Relaxed structures: ZrO2

In ZrO2, one Zr atom in 8 was replaced by V or W. All runs used one cell of 24 atoms, in which the atoms and the lattice relaxed.

V substituting for Zr in ZrO2 (P21/c), 1 in 8, spin-polarized, relaxed in HSE06:
24
Lattice="4.3096 -0.0802 5.3184 -5.172 5.169 -0.0726 -5.0651 -5.0643 0.0012" pbc="T T T"
O -4.869 -1.165 0.108
O -4.906 4.046 0.141
O -3.007 1.621 0.665
O -3.095 -3.647 0.816
Zr -6.392 -2.336 1.069
Zr -6.378 2.886 1.063
Zr -4.178 0.236 1.497
V 1.142 0.203 1.697
O -2.561 -0.999 1.929
O -2.641 4.153 1.903
O -0.55 1.23 2.397
O -5.747 1.323 2.391
O -5.329 -1.29 2.765
O -0.158 -1.345 2.8
O -3.385 0.98 3.345
O 1.677 0.829 3.389
Zr -1.711 -0.195 3.72
Zr -6.845 -0.178 3.758
Zr 0.499 2.353 4.136
Zr 0.493 -2.799 4.156
O -2.933 -1.58 4.56
O -2.981 3.461 4.591
O -1.143 -3.729 4.979
O -1.07 1.3 5.089

V substituting for Zr in ZrO2 (P21/c), 1 in 8, spin-polarized, relaxed in PBEsol:
24
Lattice="4.2742 -0.0735 5.2728 -5.1476 5.1773 -0.0506 -5.0523 -5.0833 0.0178" pbc="T T T"
O -4.841 -1.177 0.107
O -4.862 4.04 0.142
O -3.01 1.651 0.702
O -3.081 -3.602 0.846
Zr -6.37 -2.337 1.085
Zr -6.358 2.891 1.081
Zr -4.188 0.249 1.501
V -3.935 -4.862 1.691
O -2.549 -0.968 1.89
O -7.684 -0.89 1.882
O -0.571 1.242 2.412
O -5.761 1.329 2.426
O -5.311 -1.295 2.749
O -0.147 -1.346 2.767
O 1.642 0.806 3.393
O -3.4 0.951 3.368
Zr -1.704 -0.208 3.703
Zr -6.823 -0.187 3.763
Zr 0.467 -2.815 4.139
Zr 0.465 2.351 4.114
O -2.924 -1.623 4.506
O -2.965 3.447 4.537
O -1.156 -3.767 5.001
O -1.096 1.285 5.092

V substituting for Zr in ZrO2 (P21/c), 1 in 8, spin-polarized, relaxed in r2SCAN:
24
Lattice="4.3178 -0.0808 5.3382 -5.182 5.1879 -0.073 -5.0727 -5.0807 -0.0002" pbc="T T T"
O -4.872 -1.169 0.106
O -4.905 4.062 0.143
O -3.011 1.625 0.668
O -3.094 -3.652 0.816
Zr -6.401 -2.342 1.077
Zr -6.39 2.898 1.068
Zr -4.189 0.24 1.498
V 1.14 0.2 1.698
O -2.569 -1.003 1.934
O -2.646 4.163 1.907
O -0.558 1.235 2.406
O -5.766 1.329 2.4
O -5.332 -1.291 2.775
O -0.149 -1.345 2.806
O 1.677 0.827 3.407
O -3.39 0.986 3.358
Zr -1.711 -0.195 3.736
Zr -6.853 -0.175 3.773
Zr 0.499 2.36 4.147
Zr 0.496 -2.807 4.17
O -2.937 -1.585 4.572
O -2.984 3.476 4.605
O -1.145 -3.743 5.001
O -1.077 1.304 5.109

W substituting for Zr in ZrO2 (P21/c), 1 in 8, spin-polarized, relaxed in HSE06:
24
Lattice="4.2531 0.0097 5.1907 -5.1408 5.1794 0.0469 -5.1353 -5.1738 0.023" pbc="T T T"
O -4.903 -1.26 0.145
O -4.872 3.932 0.155
O -3.038 -3.487 0.812
O -3.03 1.674 0.782
Zr -6.488 -2.357 1.126
Zr -6.474 2.825 1.15
W 0.869 0.218 1.549
Zr -4.244 0.229 1.551
O -7.733 -0.871 1.841
O -2.548 -0.89 1.845
O -0.68 1.327 2.503
O -5.815 1.349 2.569
O -5.388 -1.308 2.749
O -0.17 -1.298 2.705
O 1.631 0.892 3.325
O -3.468 0.908 3.414
Zr -6.918 -0.195 3.747
Zr -1.762 -0.206 3.706
Zr 0.443 2.394 4.125
Zr 0.471 -2.817 4.151
O -2.958 -1.715 4.423
O -2.976 3.499 4.466
O -1.118 1.281 5.121
O -1.108 -3.939 5.165

W substituting for Zr in ZrO2 (P21/c), 1 in 8, spin-polarized, relaxed in PBEsol:
24
Lattice="4.2263 0.0082 5.1624 -5.1207 5.1857 0.0552 -5.1131 -5.178 0.0327" pbc="T T T"
O -4.862 -1.259 0.145
O -4.824 3.949 0.159
O -3.038 1.707 0.812
O -3.051 -3.464 0.858
Zr -6.456 -2.347 1.132
Zr -6.439 2.84 1.16
W 0.858 0.232 1.538
Zr -4.238 0.236 1.553
O -2.523 -0.858 1.814
O -7.703 -0.837 1.809
O -0.695 1.322 2.497
O -5.816 1.356 2.58
O -5.362 -1.309 2.74
O -0.141 -1.301 2.682
O 1.591 0.849 3.329
O -3.477 0.876 3.44
Zr -6.885 -0.2 3.747
Zr -1.749 -0.215 3.695
Zr 0.455 -2.827 4.133
Zr 0.424 2.389 4.106
O -2.933 -1.753 4.377
O -2.952 3.472 4.427
O -1.142 1.282 5.111
O -1.131 -3.946 5.159

W substituting for Zr in ZrO2 (P21/c), 1 in 8, spin-polarized, relaxed in r2SCAN:
24
Lattice="4.2618 0.0097 5.2062 -5.1454 5.2041 0.0421 -5.1407 -5.1992 0.019" pbc="T T T"
O -4.898 -1.265 0.14
O -4.863 3.955 0.154
O -3.056 -3.487 0.835
O -3.045 1.701 0.799
Zr -6.492 -2.366 1.126
Zr -6.477 2.839 1.151
Zr -4.249 0.23 1.549
W 0.87 0.222 1.55
O -7.732 -0.857 1.816
O -2.536 -0.874 1.828
O -0.686 1.332 2.508
O -5.829 1.357 2.573
O -0.155 -1.307 2.709
O -5.385 -1.316 2.75
O 1.621 0.875 3.347
O -3.482 0.891 3.439
Zr -1.756 -0.209 3.716
Zr -6.918 -0.197 3.754
Zr 0.445 2.405 4.132
Zr 0.472 -2.831 4.158
O -2.942 -1.746 4.41
O -2.96 3.495 4.455
O -1.125 1.286 5.133
O -1.114 -3.961 5.178
